Computed properties of Cs5AuCl4 (I4/mmm)

Cs5AuCl4 was built from Cs5AuBr4 (I4/mmm) by replacing Br by Cl.

Structure relaxed by r2SCAN in our DFT code. Also run on that structure: TASK (VASP). Relaxed separately: PBEsol (our DFT code) and the machine-learned potential PET-OMat-S.

Computing times, on virtual CPUs of a shared AMD EPYC server
Method | k-points | One run
r2SCAN (our DFT code) | 5×5×5 | 72 s on 1 CPU
PBEsol (our DFT code) | 5×5×5 | 32 s on 1 CPU
TASK (VASP) | 5×5×5 | not given
HISS (our DFT code) | 3×3×3 | 39 s on 2 CPUs
HSE06 (our DFT code) | 3×3×3 | 32 s on 2 CPUs
PET-OMat-S | n/a | under 1 s on 1 CPU
One run is the wall time to compute the 10-atom cell from scratch, at fixed geometry with those k-points, plus any analysis of its bands, orbitals and charges, which differs between methods.

TASK is a meta-GGA for band gaps, whose exchange depends strongly on the kinetic energy density, with LDA correlation.

Property | r2SCAN | PBEsol | PET-OMat-S | TASK
Band gap (eV) | 2.96 | 2.54 | n/a | 4.55
Formation energy (eV/atom) | −1.857 | −1.641 | −1.760 | n/a
Volume per atom (Å³) | 43.91 | 41.72 | 45.65 | n/a
Bulk modulus (GPa) | n/a | 14 | 11 | n/a
Harmonic-mean electron mass (m_e) | 0.469 | 0.430 | n/a | 0.501
Harmonic-mean hole mass (m_e) | 0.78 | 0.64 | n/a | 0.96
Mean electronic permittivity | 2.60 | 2.83 | n/a | n/a
Shear modulus (GPa) | n/a | 6 | 6 | n/a
Debye temperature from elasticity (K) | n/a | 119 | 115 | n/a

In r2SCAN the gap is direct; the valence edge is mainly Au s; the conduction edge is mainly Cs s.

At 0 K, r2SCAN finds a vibration that is very soft or unstable.

The crystal is tetragonal (I4/mmm). Its primitive cell in extended XYZ format, in Å:
10
Lattice="0 -4.9888 0 -4.9888 0 0 2.4944 -2.4944 -17.6429" pbc="T T T"
Cl -2.494 -2.494 -14.092
Cl 0 -4.989 -3.551
Cl -2.494 -2.494 -7.087
Cl 0 -4.989 -10.556
Cs 0 0 0
Cs -2.494 -2.494 -10.582
Cs 0 -4.989 -7.061
Cs -2.494 -2.494 -3.604
Cs 0 -4.989 -14.039
Au -2.494 -2.494 0